Relaxed structures: In2PAs

In In2PAs, one P atom in 12 (site 3 of 4) was replaced by Si, Sb or Te. All runs used one cell of 48 atoms, in which the atoms and the lattice relaxed.

In2PAs (P3m1), relaxed in r2SCAN:
{"group": "P3m1", "cell": {"a": 4.238, "c": 27.864}, "sites": [["As", "1a", 0, 0, 0.2208], ["As", "1a", 0, 0, 0.4708], ["As", "1a", 0, 0, 0.9644], ["As", "1b", "1/3", "2/3", 0.0926], ["In", "1a", 0, 0, 0.1259], ["In", "1a", 0, 0, 0.3758], ["In", "1a", 0, 0, 0.6259], ["In", "1a", 0, 0, 0.8694], ["In", "1b", "1/3", "2/3", 0.2542], ["In", "1b", "1/3", "2/3", 0.5042], ["In", "1b", "1/3", "2/3", 0.7477], ["In", "1b", "1/3", "2/3", 0.9977], ["P", "1a", 0, 0, 0.7181], ["P", "1b", "1/3", "2/3", 0.3464], ["P", "1b", "1/3", "2/3", 0.5963], ["P", "1b", "1/3", "2/3", 0.8399]]}

In2PAs (P3m1), relaxed in r2SCAN+D4:
{"group": "P3m1", "cell": {"a": 4.224, "c": 27.773}, "sites": [["As", "1a", 0, 0, 0.0357], ["As", "1a", 0, 0, 0.5292], ["As", "1a", 0, 0, 0.7792], ["As", "1b", "1/3", "2/3", 0.9074], ["In", "1a", 0, 0, 0.1307], ["In", "1a", 0, 0, 0.3741], ["In", "1a", 0, 0, 0.6242], ["In", "1a", 0, 0, 0.8741], ["In", "1b", "1/3", "2/3", 0.0023], ["In", "1b", "1/3", "2/3", 0.2524], ["In", "1b", "1/3", "2/3", 0.4958], ["In", "1b", "1/3", "2/3", 0.7457], ["P", "1a", 0, 0, 0.2819], ["P", "1b", "1/3", "2/3", 0.1601], ["P", "1b", "1/3", "2/3", 0.4037], ["P", "1b", "1/3", "2/3", 0.6536]]}

Si substituting for P (site 3 of 4) in In2PAs (P3m1), 1 in 12, spin-polarized, relaxed in r2SCAN:
{"group": "P31m", "cell": {"a": 7.336, "c": 27.98}, "sites": [["As", "1a", 0, 0, 0.0923], ["As", "2b", "1/3", "2/3", 0.0923], ["As", "3c", 0, 0.3328, 0.2203], ["As", "3c", 0, 0.3331, 0.9644], ["As", "3c", 0, 0.334, 0.4697], ["In", "1a", 0, 0, 0.2547], ["In", "1a", 0, 0, 0.5049], ["In", "1a", 0, 0, 0.7471], ["In", "1a", 0, 0, 0.9978], ["In", "2b", "1/3", "2/3", 0.2539], ["In", "2b", "1/3", "2/3", 0.5049], ["In", "2b", "1/3", "2/3", 0.7486], ["In", "2b", "1/3", "2/3", 0.9977], ["In", "3c", 0, 0.3325, 0.6265], ["In", "3c", 0, 0.3325, 0.8694], ["In", "3c", 0, 0.3332, 0.126], ["In", "3c", 0, 0.3348, 0.3755], ["P", "1a", 0, 0, 0.3461], ["P", "1a", 0, 0, 0.8397], ["P", "2b", "1/3", "2/3", 0.3452], ["P", "2b", "1/3", "2/3", 0.5965], ["P", "2b", "1/3", "2/3", 0.8408], ["P", "3c", 0, 0.3359, 0.7188], ["Si", "1a", 0, 0, 0.5959]]}

Si substituting for P (site 3 of 4) in In2PAs (P3m1), 1 in 12, spin-polarized, relaxed in PBEsol:
{"group": "P31m", "cell": {"a": 7.302, "c": 27.855}, "sites": [["As", "1a", 0, 0, 0.9078], ["As", "2b", "1/3", "2/3", 0.9078], ["As", "3c", 0, 0.3326, 0.7796], ["As", "3c", 0, 0.333, 0.0359], ["As", "3c", 0, 0.3339, 0.5301], ["In", "1a", 0, 0, 0.0023], ["In", "1a", 0, 0, 0.2533], ["In", "1a", 0, 0, 0.4948], ["In", "1a", 0, 0, 0.7449], ["In", "2b", "1/3", "2/3", 0.0025], ["In", "2b", "1/3", "2/3", 0.2516], ["In", "2b", "1/3", "2/3", 0.4947], ["In", "2b", "1/3", "2/3", 0.7458], ["In", "3c", 0, 0.3324, 0.131], ["In", "3c", 0, 0.3329, 0.3736], ["In", "3c", 0, 0.3332, 0.8739], ["In", "3c", 0, 0.335, 0.6244], ["P", "1a", 0, 0, 0.1607], ["P", "1a", 0, 0, 0.6535], ["P", "2b", "1/3", "2/3", 0.1594], ["P", "2b", "1/3", "2/3", 0.4032], ["P", "2b", "1/3", "2/3", 0.6546], ["P", "3c", 0, 0.336, 0.2813], ["Si", "1a", 0, 0, 0.4037]]}

Si substituting for P (site 3 of 4) in In2PAs (P3m1), 1 in 12, spin-polarized, relaxed in r2SCAN+D4:
{"group": "P31m", "cell": {"a": 7.31, "c": 27.89}, "sites": [["As", "1a", 0, 0, 0.9077], ["As", "2b", "1/3", "2/3", 0.9077], ["As", "3c", 0, 0.666, 0.5303], ["As", "3c", 0, 0.6669, 0.0357], ["As", "3c", 0, 0.6673, 0.7798], ["In", "1a", 0, 0, 0.0022], ["In", "1a", 0, 0, 0.253], ["In", "1a", 0, 0, 0.4951], ["In", "1a", 0, 0, 0.7452], ["In", "2b", "1/3", "2/3", 0.0023], ["In", "2b", "1/3", "2/3", 0.2514], ["In", "2b", "1/3", "2/3", 0.495], ["In", "2b", "1/3", "2/3", 0.746], ["In", "3c", 0, 0.6651, 0.6245], ["In", "3c", 0, 0.6668, 0.874], ["In", "3c", 0, 0.6675, 0.3735], ["In", "3c", 0, 0.6675, 0.1307], ["P", "1a", 0, 0, 0.1604], ["P", "1a", 0, 0, 0.6538], ["P", "2b", "1/3", "2/3", 0.1593], ["P", "2b", "1/3", "2/3", 0.4034], ["P", "2b", "1/3", "2/3", 0.6547], ["P", "3c", 0, 0.6641, 0.2812], ["Si", "1a", 0, 0, 0.404]]}

Sb substituting for P (site 3 of 4) in In2PAs (P3m1), 1 in 12, relaxed in r2SCAN:
{"group": "P31m", "cell": {"a": 7.373, "c": 27.985}, "sites": [["As", "1a", 0, 0, 0.9072], ["As", "2b", "1/3", "2/3", 0.9074], ["As", "3c", 0, 0.6615, 0.5316], ["As", "3c", 0, 0.6673, 0.0347], ["As", "3c", 0, 0.6675, 0.78], ["In", "1a", 0, 0, 0.0016], ["In", "1a", 0, 0, 0.2525], ["In", "1a", 0, 0, 0.5036], ["In", "1a", 0, 0, 0.7462], ["In", "2b", "1/3", "2/3", 0.002], ["In", "2b", "1/3", "2/3", 0.2492], ["In", "2b", "1/3", "2/3", 0.4964], ["In", "2b", "1/3", "2/3", 0.7475], ["In", "3c", 0, 0.644, 0.3712], ["In", "3c", 0, 0.6639, 0.6262], ["In", "3c", 0, 0.6668, 0.8745], ["In", "3c", 0, 0.6683, 0.1294], ["P", "1a", 0, 0, 0.1599], ["P", "1a", 0, 0, 0.6542], ["P", "2b", "1/3", "2/3", 0.1576], ["P", "2b", "1/3", "2/3", 0.404], ["P", "2b", "1/3", "2/3", 0.6558], ["P", "3c", 0, 0.6624, 0.2795], ["Sb", "1a", 0, 0, 0.4041]]}

Sb substituting for P (site 3 of 4) in In2PAs (P3m1), 1 in 12, relaxed in PBEsol:
{"group": "P31m", "cell": {"a": 7.341, "c": 27.872}, "sites": [["As", "1a", 0, 0, 0.0926], ["As", "2b", "1/3", "2/3", 0.0925], ["As", "3c", 0, 0.3323, 0.2201], ["As", "3c", 0, 0.3327, 0.965], ["As", "3c", 0, 0.3387, 0.4685], ["In", "1a", 0, 0, 0.2542], ["In", "1a", 0, 0, 0.4965], ["In", "1a", 0, 0, 0.7472], ["In", "1a", 0, 0, 0.9982], ["In", "2b", "1/3", "2/3", 0.2528], ["In", "2b", "1/3", "2/3", 0.5039], ["In", "2b", "1/3", "2/3", 0.7507], ["In", "2b", "1/3", "2/3", 0.9978], ["In", "3c", 0, 0.3315, 0.8702], ["In", "3c", 0, 0.3332, 0.1256], ["In", "3c", 0, 0.3362, 0.3738], ["In", "3c", 0, 0.3564, 0.6289], ["P", "1a", 0, 0, 0.3462], ["P", "1a", 0, 0, 0.8397], ["P", "2b", "1/3", "2/3", 0.3443], ["P", "2b", "1/3", "2/3", 0.5961], ["P", "2b", "1/3", "2/3", 0.8423], ["P", "3c", 0, 0.3376, 0.7205], ["Sb", "1a", 0, 0, 0.596]]}

Sb substituting for P (site 3 of 4) in In2PAs (P3m1), 1 in 12, relaxed in r2SCAN+D4:
{"group": "P31m", "cell": {"a": 7.347, "c": 27.893}, "sites": [["As", "1a", 0, 0, 0.9073], ["As", "2b", "1/3", "2/3", 0.9074], ["As", "3c", 0, 0.3324, 0.78], ["As", "3c", 0, 0.3327, 0.0347], ["As", "3c", 0, 0.3386, 0.5316], ["In", "1a", 0, 0, 0.0016], ["In", "1a", 0, 0, 0.2526], ["In", "1a", 0, 0, 0.5036], ["In", "1a", 0, 0, 0.7461], ["In", "2b", "1/3", "2/3", 0.002], ["In", "2b", "1/3", "2/3", 0.2491], ["In", "2b", "1/3", "2/3", 0.4963], ["In", "2b", "1/3", "2/3", 0.7475], ["In", "3c", 0, 0.3316, 0.1294], ["In", "3c", 0, 0.3332, 0.8745], ["In", "3c", 0, 0.3361, 0.6262], ["In", "3c", 0, 0.3561, 0.3711], ["P", "1a", 0, 0, 0.16], ["P", "1a", 0, 0, 0.6541], ["P", "2b", "1/3", "2/3", 0.1576], ["P", "2b", "1/3", "2/3", 0.404], ["P", "2b", "1/3", "2/3", 0.6558], ["P", "3c", 0, 0.3376, 0.2794], ["Sb", "1a", 0, 0, 0.4042]]}

Te substituting for P (site 3 of 4) in In2PAs (P3m1), 1 in 12, relaxed in r2SCAN:
{"group": "P31m", "cell": {"a": 7.409, "c": 27.906}, "sites": [["As", "1a", 0, 0, 0.907], ["As", "2b", "1/3", "2/3", 0.9072], ["As", "3c", 0, 0.3327, 0.7797], ["As", "3c", 0, 0.3327, 0.0344], ["As", "3c", 0, 0.3394, 0.5316], ["In", "1a", 0, 0, 0.0018], ["In", "1a", 0, 0, 0.2519], ["In", "1a", 0, 0, 0.5074], ["In", "1a", 0, 0, 0.7469], ["In", "2b", "1/3", "2/3", 0.0022], ["In", "2b", "1/3", "2/3", 0.2486], ["In", "2b", "1/3", "2/3", 0.4976], ["In", "2b", "1/3", "2/3", 0.7478], ["In", "3c", 0, 0.3318, 0.1293], ["In", "3c", 0, 0.3333, 0.8748], ["In", "3c", 0, 0.3355, 0.6275], ["In", "3c", 0, 0.3691, 0.3694], ["P", "1a", 0, 0, 0.1593], ["P", "1a", 0, 0, 0.6541], ["P", "2b", "1/3", "2/3", 0.1571], ["P", "2b", "1/3", "2/3", 0.4047], ["P", "2b", "1/3", "2/3", 0.6555], ["P", "3c", 0, 0.3372, 0.2788], ["Te", "1a", 0, 0, 0.4036]]}

Te substituting for P (site 3 of 4) in In2PAs (P3m1), 1 in 12, relaxed in PBEsol:
{"group": "P31m", "cell": {"a": 7.375, "c": 27.771}, "sites": [["As", "1a", 0, 0, 0.907], ["As", "2b", "1/3", "2/3", 0.9072], ["As", "3c", 0, 0.6603, 0.5316], ["As", "3c", 0, 0.6673, 0.0346], ["As", "3c", 0, 0.6674, 0.7797], ["In", "1a", 0, 0, 0.0019], ["In", "1a", 0, 0, 0.252], ["In", "1a", 0, 0, 0.5072], ["In", "1a", 0, 0, 0.7466], ["In", "2b", "1/3", "2/3", 0.0023], ["In", "2b", "1/3", "2/3", 0.2487], ["In", "2b", "1/3", "2/3", 0.4975], ["In", "2b", "1/3", "2/3", 0.7477], ["In", "3c", 0, 0.6313, 0.3694], ["In", "3c", 0, 0.6645, 0.6275], ["In", "3c", 0, 0.6667, 0.8748], ["In", "3c", 0, 0.6683, 0.1296], ["P", "1a", 0, 0, 0.1595], ["P", "1a", 0, 0, 0.6539], ["P", "2b", "1/3", "2/3", 0.1571], ["P", "2b", "1/3", "2/3", 0.4046], ["P", "2b", "1/3", "2/3", 0.6553], ["P", "3c", 0, 0.663, 0.2786], ["Te", "1a", 0, 0, 0.4035]]}

Te substituting for P (site 3 of 4) in In2PAs (P3m1), 1 in 12, relaxed in r2SCAN+D4:
{"group": "P31m", "cell": {"a": 7.384, "c": 27.806}, "sites": [["As", "1a", 0, 0, 0.907], ["As", "2b", "1/3", "2/3", 0.9072], ["As", "3c", 0, 0.6605, 0.5316], ["As", "3c", 0, 0.6673, 0.0344], ["As", "3c", 0, 0.6673, 0.7797], ["In", "1a", 0, 0, 0.0018], ["In", "1a", 0, 0, 0.252], ["In", "1a", 0, 0, 0.5074], ["In", "1a", 0, 0, 0.7468], ["In", "2b", "1/3", "2/3", 0.0022], ["In", "2b", "1/3", "2/3", 0.2486], ["In", "2b", "1/3", "2/3", 0.4976], ["In", "2b", "1/3", "2/3", 0.7478], ["In", "3c", 0, 0.6308, 0.3695], ["In", "3c", 0, 0.6645, 0.6275], ["In", "3c", 0, 0.6667, 0.8748], ["In", "3c", 0, 0.6683, 0.1294], ["P", "1a", 0, 0, 0.1594], ["P", "1a", 0, 0, 0.654], ["P", "2b", "1/3", "2/3", 0.1571], ["P", "2b", "1/3", "2/3", 0.4047], ["P", "2b", "1/3", "2/3", 0.6554], ["P", "3c", 0, 0.6629, 0.2788], ["Te", "1a", 0, 0, 0.4036]]}
